Relaxed structures: Ca4NAsTe

In Ca4NAsTe, one As atom in 4 was replaced by P or S. All runs used one cell of 28 atoms, in which the atoms and the lattice relaxed.

Ca4NAsTe (Cmcm), relaxed in r2SCAN+D4:
{"group": "Cmcm", "cell": {"a": 6.643, "b": 15.476, "c": 6.651}, "sites": [["As", "4c", 0, 0.1129, 0.25], ["Ca", "4c", 0, 0.0831, 0.75], ["Ca", "4c", 0, 0.4029, 0.75], ["Ca", "8d", 0.25, 0.25, 0], ["N", "4c", 0, 0.2506, 0.75], ["Te", "4c", 0, 0.3959, 0.25]]}

Ca4NAsTe (Cmcm), relaxed in HSE12:
{"group": "Cmcm", "cell": {"a": 6.662, "b": 15.53, "c": 6.67}, "sites": [["As", "4c", 0, 0.1126, 0.75], ["Ca", "4c", 0, 0.0836, 0.25], ["Ca", "4c", 0, 0.4027, 0.25], ["Ca", "8d", 0.25, 0.25, 0], ["N", "4c", 0, 0.2506, 0.25], ["Te", "4c", 0, 0.3962, 0.75]]}

Ca4NAsTe (Cmcm), relaxed in HSE06:
{"group": "Cmcm", "cell": {"a": 6.667, "b": 15.539, "c": 6.674}, "sites": [["As", "4c", 0, 0.1127, 0.25], ["Ca", "4c", 0, 0.0835, 0.75], ["Ca", "4c", 0, 0.4027, 0.75], ["Ca", "8d", 0.25, 0.25, 0], ["N", "4c", 0, 0.2507, 0.75], ["Te", "4c", 0, 0.3961, 0.25]]}

P substituting for As in Ca4NAsTe (Cmcm), 1 in 4, relaxed in r2SCAN:
28
Lattice="3.3273 -7.7418 0 6.6546 -0.0001 6.6637 -6.6546 0.0001 6.6637" pbc="T T T"
As 3.327 -5.995 1.66
Ca 0 -1.291 1.66
Ca 1.666 -3.867 3.33
Ca 3.33 -6.455 4.998
Te -0.003 -6.129 4.998
Te 6.658 -6.13 4.998
N 3.331 -3.86 4.998
N -3.331 -3.846 4.998
As 0.004 -1.749 4.998
Ca -3.338 -1.502 4.998
Ca 3.34 -1.503 4.998
Ca -1.67 -3.875 6.662
Ca 1.666 -3.867 6.665
Ca 5.002 -3.855 6.655
Ca 0 -6.233 8.331
Ca 6.655 -6.233 8.328
As 3.327 -5.995 8.336
N 0 -3.872 8.331
N 6.655 -3.872 8.328
Te -3.327 -1.609 8.33
Te 3.327 -1.609 8.329
Ca 0 -1.291 8.335
Ca -1.652 -3.855 10.004
Ca 1.657 -3.862 10.007
Ca 4.985 -3.875 9.997
Ca 3.324 -6.512 11.661
P -0.005 -1.781 11.661
Ca 1.657 -3.862 13.316

P substituting for As in Ca4NAsTe (Cmcm), 1 in 4, relaxed in PBEsol:
28
Lattice="3.2979 -7.6612 0 6.5956 -0.0001 6.6043 -6.5956 0.0001 6.6043" pbc="T T T"
As 3.297 -5.93 1.645
N 0 -3.829 1.65
Ca 0 -1.279 1.642
Ca 1.651 -3.826 3.301
Ca 3.3 -6.387 4.953
Te -0.003 -6.06 4.953
Te 6.598 -6.061 4.953
N -3.301 -3.81 4.953
N 3.302 -3.823 4.953
As 0.003 -1.732 4.953
Ca -3.312 -1.48 4.953
Ca 3.314 -1.481 4.953
Ca -1.655 -3.833 6.603
Ca 1.651 -3.826 6.606
Ca 4.958 -3.815 6.596
Ca 0 -6.175 8.256
Ca 6.596 -6.175 8.254
As 3.297 -5.93 8.261
N 0 -3.829 8.257
Te -3.298 -1.597 8.256
Te 3.298 -1.597 8.255
Ca 0 -1.279 8.264
Ca -1.637 -3.815 9.915
Ca 1.642 -3.822 9.918
Ca 4.941 -3.833 9.908
Ca 3.295 -6.443 11.558
P -0.005 -1.766 11.558
Ca 1.642 -3.822 13.197

P substituting for As in Ca4NAsTe (Cmcm), 1 in 4, relaxed in r2SCAN+D4:
28
Lattice="3.3171 -7.7202 0 6.6341 0 6.6435 -6.6341 0 6.6435" pbc="T T T"
As 3.317 -5.98 1.655
Ca 0 -1.286 1.655
Ca 1.66 -3.857 3.32
Ca 3.32 -6.439 4.983
Te -0.003 -6.112 4.983
Te 6.637 -6.113 4.983
N 3.321 -3.85 4.983
N -3.321 -3.837 4.983
As 0.003 -1.742 4.983
Ca -3.328 -1.496 4.983
Ca 3.331 -1.496 4.983
Ca -1.664 -3.864 6.642
Ca 1.66 -3.857 6.645
Ca 4.987 -3.844 6.635
Ca 0 -6.218 8.306
Ca 6.634 -6.218 8.303
As 3.317 -5.98 8.311
N 0 -3.86 8.306
N 6.634 -3.86 8.303
Te -3.317 -1.604 8.305
Te 3.317 -1.604 8.304
Ca 0 -1.286 8.311
Ca 1.652 -3.851 9.977
Ca 4.97 -3.864 9.967
Ca -1.647 -3.844 9.974
Ca 3.314 -6.495 11.626
P -0.005 -1.774 11.626
Ca 1.652 -3.851 13.276

P substituting for As in Ca4NAsTe (Cmcm), 1 in 4, relaxed in HSE12:
28
Lattice="3.326 -7.7458 0 6.6521 0 6.6613 -6.6521 0 6.6613" pbc="T T T"
As 3.326 -6.003 1.658
Ca 0 -1.298 1.657
Ca 1.665 -3.868 3.329
Ca 3.329 -6.453 4.996
Te -0.003 -6.137 4.996
Te 6.655 -6.138 4.996
N 3.33 -3.863 4.996
N -3.33 -3.848 4.996
As 0.004 -1.744 4.996
Ca -3.339 -1.504 4.996
Ca 3.342 -1.505 4.996
Ca -1.669 -3.876 6.659
Ca 1.665 -3.868 6.663
Ca 5.001 -3.857 6.652
Ca 0 -6.234 8.328
Ca 6.652 -6.234 8.325
As 3.326 -6.003 8.333
N 0 -3.873 8.329
N 6.652 -3.873 8.325
Te -3.326 -1.604 8.327
Te 3.326 -1.604 8.326
Ca 0 -1.298 8.335
Ca -1.651 -3.857 10.001
Ca 1.656 -3.864 10.004
Ca 4.983 -3.876 9.994
Ca 3.323 -6.513 11.657
P -0.006 -1.778 11.657
Ca 1.656 -3.864 13.311

P substituting for As in Ca4NAsTe (Cmcm), 1 in 4, relaxed in HSE06:
28
Lattice="3.3284 -7.7499 0 6.6566 -0.0001 6.6653 -6.6566 0.0001 6.6653" pbc="T T T"
As 3.328 -6.006 1.659
Ca 0 -1.298 1.658
Ca 1.666 -3.87 3.331
Ca 3.331 -6.458 4.999
Te -0.004 -6.139 4.999
Te 6.66 -6.141 4.999
N 3.332 -3.864 4.999
N -3.332 -3.848 4.999
As 0.004 -1.745 4.999
Ca -3.341 -1.504 4.999
Ca 3.344 -1.505 4.999
Ca -1.671 -3.878 6.663
Ca 1.666 -3.87 6.667
Ca 5.004 -3.859 6.657
Ca 0 -6.238 8.333
Ca 6.657 -6.238 8.33
As 3.328 -6.006 8.339
N 0 -3.876 8.334
N 6.657 -3.876 8.33
Te -3.328 -1.606 8.333
Te 3.328 -1.606 8.331
Ca 0 -1.298 8.339
Ca -1.652 -3.859 10.007
Ca 1.657 -3.866 10.01
Ca 4.986 -3.878 10
Ca 3.325 -6.519 11.664
P -0.006 -1.78 11.664
Ca 1.657 -3.866 13.319

S substituting for As in Ca4NAsTe (Cmcm), 1 in 4, relaxed in r2SCAN:
28
Lattice="3.3414 -7.688 0 6.6762 -0.0029 6.679 -6.6762 0.0029 6.679" pbc="T T T"
As 3.336 -5.961 1.654
N 0.001 -3.806 1.658
Ca -0.001 -1.285 1.89
Ca 1.681 -3.907 3.319
Ca 3.367 -6.371 5.009
Te -0.021 -6.106 5.009
Te 6.695 -6.053 5.009
N -3.335 -3.822 5.009
N 3.339 -3.823 5.009
As 0.01 -1.746 5.009
Ca -3.07 -1.486 5.009
Ca 3.113 -1.477 5.009
Ca -1.685 -3.921 6.7
Ca 1.681 -3.907 6.699
Ca -5.003 -3.781 6.672
Ca 5.012 -3.777 6.674
Ca -0.001 -1.285 8.128
Ca 6.68 -6.2 8.306
Te -3.337 -1.596 8.348
Te 3.34 -1.599 8.349
Ca 0.004 -6.197 8.391
As 3.336 -5.961 8.364
N 0.001 -3.806 8.36
Ca 4.991 -3.924 9.998
Ca -1.664 -3.774 10.023
Ca 1.673 -3.784 10.025
Ca 3.314 -6.446 11.688
S -0.028 -1.827 11.688

S substituting for As in Ca4NAsTe (Cmcm), 1 in 4, relaxed in PBEsol:
28
Lattice="3.315 -7.6093 0 6.6236 -0.0028 6.6299 -6.6236 0.0028 6.6299" pbc="T T T"
As 3.309 -5.9 1.644
N 0.001 -3.764 1.647
Ca 0 -1.272 1.839
Ca 1.666 -3.857 3.298
Ca 3.338 -6.314 4.972
Te -0.016 -6.036 4.972
Te 6.639 -5.984 4.972
N -3.309 -3.788 4.972
N 3.313 -3.784 4.972
As 0.008 -1.727 4.972
Ca -3.092 -1.468 4.972
Ca 3.123 -1.455 4.972
Ca -1.669 -3.873 6.646
Ca 1.666 -3.857 6.647
Ca -4.962 -3.753 6.624
Ca 4.972 -3.744 6.626
Ca 0 -1.272 8.106
Ca 6.627 -6.141 8.248
Ca 0.004 -6.138 8.327
As 3.309 -5.9 8.3
N 0.001 -3.764 8.298
Te -3.311 -1.583 8.286
Te 3.313 -1.586 8.289
Ca 4.954 -3.876 9.929
Ca -1.652 -3.741 9.949
Ca 1.662 -3.755 9.951
Ca 3.289 -6.398 11.602
S -0.021 -1.794 11.602

S substituting for As in Ca4NAsTe (Cmcm), 1 in 4, relaxed in HSE06:
28
Lattice="3.3526 -7.6888 0 6.6955 -0.0042 6.6995 -6.6955 0.0042 6.6995" pbc="T T T"
As 3.346 -5.966 1.66
N 0.002 -3.806 1.664
Ca 0 -1.284 1.863
Ca 1.684 -3.9 3.332
Ca 3.383 -6.376 5.025
Te -0.019 -6.106 5.025
Te 6.714 -6.055 5.025
N -3.345 -3.816 5.025
N 3.35 -3.823 5.025
As 0.012 -1.742 5.025
Ca -3.115 -1.483 5.025
Ca 3.155 -1.476 5.025
Ca -1.688 -3.916 6.716
Ca 1.684 -3.9 6.717
Ca -5.013 -3.787 6.693
Ca 5.026 -3.781 6.697
Ca 0 -1.284 8.187
Ca 6.702 -6.202 8.327
Ca 0.006 -6.198 8.421
As 3.346 -5.966 8.389
N 0.002 -3.806 8.385
Te -3.346 -1.591 8.373
Te 3.35 -1.595 8.375
Ca 5.008 -3.92 10.033
Ca -1.669 -3.777 10.052
Ca 1.682 -3.791 10.055
Ca 3.319 -6.463 11.724
S -0.029 -1.824 11.724
